Relaxed structures: MoReSn2S8

A uniaxial stress strained MoReSn2S8 along [11-20]. Positive strain is tensile. The atoms and the rest of the lattice relaxed, so that the only stress is the imposed one.

MoReSn2S8 (P3m1), -2.4% uniaxial strain along [11-20], relaxed in PBE+D3(BJ) (VASP):
{"group": "Cm", "cell": {"a": 5.941, "b": 3.31, "c": 23.611, "beta": 90.49}, "sites": [["Mo", "2a", 0.339, 0, 0.3719], ["Re", "2a", 0.4966, 0.5, 0.1258], ["S", "2a", 0.0018, 0, 0.9484], ["S", "2a", 0.005, 0, 0.3087], ["S", "2a", 0.0053, 0, 0.8087], ["S", "2a", 0.0091, 0, 0.4354], ["S", "2a", 0.3238, 0, 0.0654], ["S", "2a", 0.3248, 0, 0.6935], ["S", "2a", 0.3277, 0, 0.186], ["S", "2a", 0.3339, 0, 0.554], ["Sn", "2a", 0.3331, 0, 0.8782], ["Sn", "2a", 0.4998, 0.5, 0.6239]]}

MoReSn2S8 (P3m1), -1.2% uniaxial strain along [11-20], relaxed in PBE+D3(BJ) (VASP):
{"group": "Cm", "cell": {"a": 5.91, "b": 3.351, "c": 23.598, "beta": 90.18}, "sites": [["Mo", "2a", 0.3347, 0, 0.372], ["Re", "2a", 0.4997, 0.5, 0.1258], ["S", "2a", 0.0013, 0, 0.3088], ["S", "2a", 0.0021, 0, 0.9483], ["S", "2a", 0.0028, 0, 0.4354], ["S", "2a", 0.0031, 0, 0.8088], ["S", "2a", 0.3294, 0, 0.6934], ["S", "2a", 0.33, 0, 0.0656], ["S", "2a", 0.3314, 0, 0.1859], ["S", "2a", 0.3322, 0, 0.554], ["Sn", "2a", 0.334, 0, 0.8782], ["Sn", "2a", 0.4994, 0.5, 0.6238]]}

MoReSn2S8 (P3m1), +1.2% uniaxial strain along [11-20], relaxed in PBE+D3(BJ) (VASP):
{"group": "Cm", "cell": {"a": 5.843, "b": 3.433, "c": 23.544, "beta": 90.25}, "sites": [["Mo", "2a", 0.168, 0.5, 0.3721], ["Re", "2a", 0.4992, 0.5, 0.1259], ["S", "2a", 0.0011, 0, 0.309], ["S", "2a", 0.0012, 0, 0.9483], ["S", "2a", 0.0032, 0, 0.4353], ["S", "2a", 0.0037, 0, 0.8088], ["S", "2a", 0.1627, 0.5, 0.6933], ["S", "2a", 0.163, 0.5, 0.0658], ["S", "2a", 0.165, 0.5, 0.1858], ["S", "2a", 0.1661, 0.5, 0.554], ["Sn", "2a", 0.1673, 0.5, 0.8782], ["Sn", "2a", 0.4996, 0.5, 0.6237]]}

MoReSn2S8 (P3m1), +2.4% uniaxial strain along [11-20], relaxed in PBE+D3(BJ) (VASP):
{"group": "Cm", "cell": {"a": 5.814, "b": 3.473, "c": 23.515, "beta": 90.75}, "sites": [["Mo", "2a", 0.1716, 0.5, 0.3721], ["Re", "2a", 0.4957, 0.5, 0.1258], ["S", "2a", 0.0011, 0, 0.9482], ["S", "2a", 0.0033, 0, 0.3091], ["S", "2a", 0.009, 0, 0.8087], ["S", "2a", 0.0096, 0, 0.4353], ["S", "2a", 0.1556, 0.5, 0.6933], ["S", "2a", 0.1565, 0.5, 0.0658], ["S", "2a", 0.1625, 0.5, 0.1857], ["S", "2a", 0.1679, 0.5, 0.554], ["Sn", "2a", 0.168, 0.5, 0.878], ["Sn", "2a", 0.4991, 0.5, 0.6238]]}

MoReSn2S8 (P3m1), +2.4% uniaxial strain along [11-20], other dimensions held, relaxed in PBE+D3(BJ) (VASP):
{"group": "Cm", "cell": {"a": 5.875, "b": 3.473, "c": 23.577, "beta": 90.0}, "sites": [["Mo", "2a", 0.1687, 0.5, 0.372], ["Re", "2a", 0.4986, 0.5, 0.126], ["S", "2a", 0.0021, 0, 0.948], ["S", "2a", 0.003, 0, 0.3094], ["S", "2a", 0.003, 0, 0.4349], ["S", "2a", 0.0054, 0, 0.8091], ["S", "2a", 0.1612, 0.5, 0.6928], ["S", "2a", 0.1631, 0.5, 0.0664], ["S", "2a", 0.1631, 0.5, 0.1855], ["S", "2a", 0.165, 0.5, 0.5541], ["Sn", "2a", 0.1679, 0.5, 0.8782], ["Sn", "2a", 0.4989, 0.5, 0.6236]]}
